Relaxed structures: CdSiP2

Films of CdSiP2 with (110) faces were cut to different thicknesses. Each has the bulk's composition, and bare surfaces. The in-plane lattice was held at the bulk's, and all atoms relaxed.

The (110) surface of CdSiP2 (I-42d), 6.0 Å film, relaxed in HSE06:
12
Lattice="6.6102 0.0323 0 -1.7375 6.3778 0 0 0 17.3317" pbc="T T F"
P 2.733 5.657 6.218
P -0.074 2.194 6.715
Cd 2.297 3.247 6.921
Si 4.534 6.404 7.069
P -0.62 5.361 8.381
Si -0.757 3.104 8.666
Cd 1.807 6.212 8.666
P 3.715 2.401 8.951
Si 2.352 3.533 10.263
Cd 6.533 0.155 10.41
P 0.302 2.689 10.617
P 2.59 5.468 11.114

The (110) surface of CdSiP2 (I-42d), 6.0 Å film, relaxed in PBEsol:
12
Lattice="6.5946 0.0002 0 -1.7642 6.3543 0 0 0 17.3317" pbc="T T F"
P 2.678 5.61 6.237
P -0.08 2.197 6.703
Cd 2.259 3.234 6.984
Si 4.5 6.352 7.085
P -0.621 5.345 8.392
Si -0.76 3.084 8.666
Cd 1.8 6.152 8.666
P 3.693 2.345 8.94
Si 2.329 3.496 10.247
Cd 6.498 0.136 10.348
P 0.277 2.667 10.629
P 2.557 5.451 11.094

The (110) surface of CdSiP2 (I-42d), 6.0 Å film, relaxed in r2SCAN:
12
Lattice="6.6091 0.0341 0 -1.7354 6.3773 0 0 0 17.3317" pbc="T T F"
P 2.724 5.654 6.221
P -0.07 2.192 6.712
Cd 2.295 3.247 6.933
Si 4.537 6.403 7.054
P -0.618 5.362 8.372
Si -0.755 3.103 8.666
Cd 1.81 6.211 8.666
P 3.714 2.4 8.959
Si 2.355 3.532 10.278
Cd 6.531 0.16 10.399
P 0.306 2.687 10.62
P 2.592 5.48 11.111

The (110) surface of CdSiP2 (I-42d), 10.0 Å film, relaxed in HSE06:
20
Lattice="6.6102 0.0323 0 -1.7375 6.3778 0 0 0 21.3227" pbc="T T F"
P 2.727 5.745 6.127
P -0.073 2.214 6.732
Cd 2.251 3.384 6.911
Si 6.226 0.055 7.107
P -0.672 5.372 8.435
Cd 1.724 6.348 8.508
Si -0.804 3.11 8.652
P 3.654 2.502 8.848
P 0.342 2.494 10.522
Si 2.501 3.156 10.661
Cd -1.64 6.304 10.661
P 2.562 5.413 10.801
P 3.439 2.22 12.475
Si 1.661 6.352 12.67
Cd -0.782 3.051 12.815
P -0.483 5.62 12.888
Si 6.486 0.397 14.215
Cd 2.215 3.336 14.412
P 2.719 5.888 14.591
P 0.066 2.245 15.195

The (110) surface of CdSiP2 (I-42d), 10.0 Å film, relaxed in PBEsol:
20
Lattice="6.5946 0.0002 0 -1.7642 6.3543 0 0 0 21.3227" pbc="T T F"
P 2.673 5.708 6.153
P -0.077 2.221 6.744
Cd 2.212 3.386 6.988
Si 6.209 0.034 7.152
P -0.679 5.364 8.473
Cd 1.709 6.296 8.513
Si -0.806 3.1 8.674
P 3.635 2.452 8.846
P 0.328 2.465 10.545
Si 2.492 3.119 10.661
Cd -1.665 6.279 10.661
P 2.543 5.379 10.778
P 3.44 2.196 12.477
Si 1.628 6.302 12.649
Cd -0.779 3.024 12.809
P -0.52 5.573 12.85
Si 6.459 0.363 14.17
Cd 2.16 3.318 14.335
P 2.67 5.834 14.579
P 0.046 2.252 15.17

The (110) surface of CdSiP2 (I-42d), 10.0 Å film, relaxed in r2SCAN:
20
Lattice="6.6091 0.0341 0 -1.7354 6.3773 0 0 0 21.3227" pbc="T T F"
P 2.717 5.746 6.125
P -0.069 2.215 6.727
Cd 2.247 3.391 6.924
Si 6.224 0.058 7.095
P -0.672 5.374 8.43
Cd 1.727 6.341 8.506
Si -0.801 3.11 8.65
P 3.656 2.497 8.847
P 0.344 2.491 10.522
Si 2.505 3.154 10.661
Cd -1.637 6.302 10.661
P 2.565 5.413 10.8
P 3.446 2.221 12.475
Si 1.663 6.351 12.673
Cd -0.774 3.051 12.817
P -0.484 5.621 12.892
Si 6.483 0.398 14.228
Cd 2.208 3.339 14.399
P 2.721 5.885 14.596
P 0.064 2.256 15.198

The (110) surface of CdSiP2 (I-42d), 14.0 Å film, relaxed in HSE06:
28
Lattice="6.6102 0.0323 0 -1.7375 6.3778 0 0 0 25.3137" pbc="T T F"
P 2.693 5.752 6.132
P -0.105 2.238 6.687
Cd 2.226 3.387 6.92
Si 6.197 0.082 7.086
P -0.701 5.401 8.409
Cd 1.704 6.354 8.515
Si -0.831 3.142 8.604
P 3.637 2.507 8.859
P 0.323 2.516 10.454
Cd -1.661 6.35 10.638
Si 2.479 3.152 10.677
P 2.56 5.405 10.807
P 3.423 2.208 12.492
Cd -0.82 3.152 12.657
Si 1.642 6.337 12.657
P -0.513 5.694 12.821
P 2.786 5.702 14.507
Si -1.674 6.351 14.637
Cd 2.484 3.138 14.676
P 0.099 2.22 14.86
P -0.743 5.407 16.454
Si -0.813 3.166 16.709
Cd 1.643 6.273 16.799
P 3.655 2.467 16.905
Si 2.278 3.59 18.228
Cd 6.379 0.186 18.393
P 0.252 2.707 18.627
P 2.488 5.481 19.181

The (110) surface of CdSiP2 (I-42d), 14.0 Å film, relaxed in PBEsol:
28
Lattice="6.5946 0.0002 0 -1.7642 6.3543 0 0 0 25.3137" pbc="T T F"
P 2.634 5.711 6.182
P -0.111 2.245 6.712
Cd 2.183 3.385 7.021
Si 6.178 0.062 7.148
P -0.709 5.394 8.459
Cd 1.685 6.303 8.544
Si -0.838 3.133 8.637
P 3.616 2.457 8.883
P 0.305 2.49 10.487
Cd -1.684 6.327 10.647
Si 2.464 3.117 10.7
P 2.544 5.373 10.806
P 3.418 2.188 12.517
Cd -0.83 3.137 12.657
Si 1.615 6.292 12.657
P -0.542 5.653 12.797
P 2.749 5.643 14.508
Si -1.693 6.323 14.614
Cd 2.463 3.107 14.667
P 0.097 2.217 14.827
P -0.749 5.39 16.43
Si -0.828 3.147 16.676
Cd 1.624 6.222 16.77
P 3.623 2.418 16.855
Si 2.244 3.562 18.165
Cd 6.332 0.168 18.292
P 0.223 2.684 18.602
P 2.447 5.466 19.132

The (110) surface of CdSiP2 (I-42d), 14.0 Å film, relaxed in r2SCAN:
28
Lattice="6.6091 0.0341 0 -1.7354 6.3773 0 0 0 25.3137" pbc="T T F"
P 2.683 5.753 6.13
P -0.101 2.241 6.681
Cd 2.223 3.394 6.934
Si 6.195 0.087 7.073
P -0.702 5.405 8.403
Cd 1.705 6.349 8.512
Si -0.829 3.143 8.601
P 3.64 2.503 8.861
P 0.326 2.516 10.454
Cd -1.657 6.351 10.636
Si 2.483 3.151 10.678
P 2.565 5.406 10.805
P 3.427 2.209 12.496
Cd -0.816 3.149 12.657
Si 1.646 6.336 12.657
P -0.51 5.69 12.818
P 2.788 5.699 14.509
Si -1.67 6.348 14.636
Cd 2.483 3.137 14.678
P 0.1 2.219 14.86
P -0.736 5.406 16.453
Si -0.813 3.164 16.713
Cd 1.649 6.275 16.802
P 3.65 2.47 16.911
Si 2.275 3.591 18.24
Cd 6.371 0.19 18.38
P 0.251 2.704 18.632
P 2.485 5.493 19.184

The (110) surface of CdSiP2 (I-42d), 18.0 Å film, relaxed in HSE06:
36
Lattice="6.6102 0.0323 0 -1.7375 6.3778 0 0 0 29.3047" pbc="T T F"
P 2.687 5.764 6.105
P -0.116 2.249 6.675
Cd 2.214 3.402 6.897
Si 6.186 0.092 7.072
P -0.717 5.413 8.402
Cd 1.687 6.369 8.481
Si -0.845 3.152 8.592
P 3.623 2.52 8.836
P 0.311 2.523 10.443
Cd -1.672 6.355 10.642
Si 2.465 3.167 10.651
P 2.542 5.422 10.77
P 3.404 2.229 12.468
Si 1.627 6.36 12.615
Cd -0.828 3.148 12.655
P -0.519 5.691 12.83
P 2.778 5.716 14.447
Cd 2.473 3.177 14.652
Si -1.684 6.337 14.652
P 0.108 2.204 14.858
P -0.75 5.387 16.475
Si -0.821 3.141 16.689
Cd 1.618 6.366 16.65
P 3.635 2.533 16.837
P 0.328 2.51 18.535
Si 2.48 3.188 18.653
Cd -1.698 6.321 18.662
P 2.525 5.435 18.862
P 3.414 2.245 20.469
Si 1.61 6.381 20.713
Cd -0.813 3.081 20.824
P -0.535 5.652 20.902
Si 6.439 0.425 22.233
Cd 2.187 3.366 22.408
P 2.674 5.92 22.63
P 0.037 2.279 23.2

The (110) surface of CdSiP2 (I-42d), 18.0 Å film, relaxed in PBEsol:
36
Lattice="6.5946 0.0002 0 -1.7642 6.3543 0 0 0 29.3047" pbc="T T F"
P 2.628 5.725 6.169
P -0.124 2.257 6.719
Cd 2.171 3.403 7.013
Si 6.165 0.073 7.152
P -0.728 5.407 8.474
Cd 1.666 6.319 8.523
Si -0.853 3.143 8.645
P 3.6 2.471 8.874
P 0.292 2.497 10.495
Si 2.449 3.134 10.689
Cd -1.697 6.331 10.676
P 2.524 5.391 10.783
P 3.4 2.21 12.506
Si 1.597 6.317 12.629
Cd -0.837 3.133 12.675
P -0.55 5.65 12.829
P 2.738 5.659 14.461
Cd 2.454 3.148 14.652
Si -1.707 6.311 14.652
P 0.11 2.202 14.844
P -0.761 5.373 16.475
Cd 1.588 6.322 16.629
Si -0.829 3.125 16.676
P 3.61 2.487 16.799
P 0.311 2.481 18.522
Si 2.466 3.157 18.615
Cd -1.724 6.296 18.629
P 2.503 5.406 18.809
P 3.413 2.225 20.431
Si 1.573 6.335 20.66
Cd -0.812 3.059 20.781
P -0.574 5.61 20.83
Si 6.409 0.395 22.153
Cd 2.133 3.352 22.292
P 2.623 5.87 22.586
P 0.017 2.291 23.136

The (110) surface of CdSiP2 (I-42d), 18.0 Å film, relaxed in r2SCAN:
36
Lattice="6.6091 0.0341 0 -1.7354 6.3773 0 0 0 29.3047" pbc="T T F"
P 2.676 5.766 6.102
P -0.113 2.252 6.67
Cd 2.21 3.41 6.91
Si 6.183 0.097 7.059
P -0.719 5.417 8.397
Cd 1.687 6.365 8.477
Si -0.843 3.153 8.589
P 3.625 2.517 8.836
P 0.313 2.523 10.442
Cd -1.668 6.355 10.642
Si 2.468 3.167 10.652
P 2.547 5.424 10.767
P 3.407 2.231 12.471
Si 1.631 6.36 12.615
Cd -0.824 3.146 12.654
P -0.515 5.688 12.828
P 2.78 5.714 14.448
Cd 2.474 3.177 14.652
Si -1.68 6.335 14.652
P 0.111 2.204 14.857
P -0.745 5.386 16.477
Si -0.818 3.138 16.69
Cd 1.622 6.364 16.651
P 3.636 2.531 16.834
P 0.329 2.506 18.538
Si 2.482 3.186 18.653
Cd -1.696 6.318 18.663
P 2.527 5.435 18.862
P 3.419 2.246 20.469
Si 1.61 6.38 20.716
Cd -0.808 3.083 20.828
P -0.538 5.654 20.907
Si 6.434 0.428 22.246
Cd 2.179 3.37 22.394
P 2.674 5.918 22.635
P 0.034 2.29 23.202
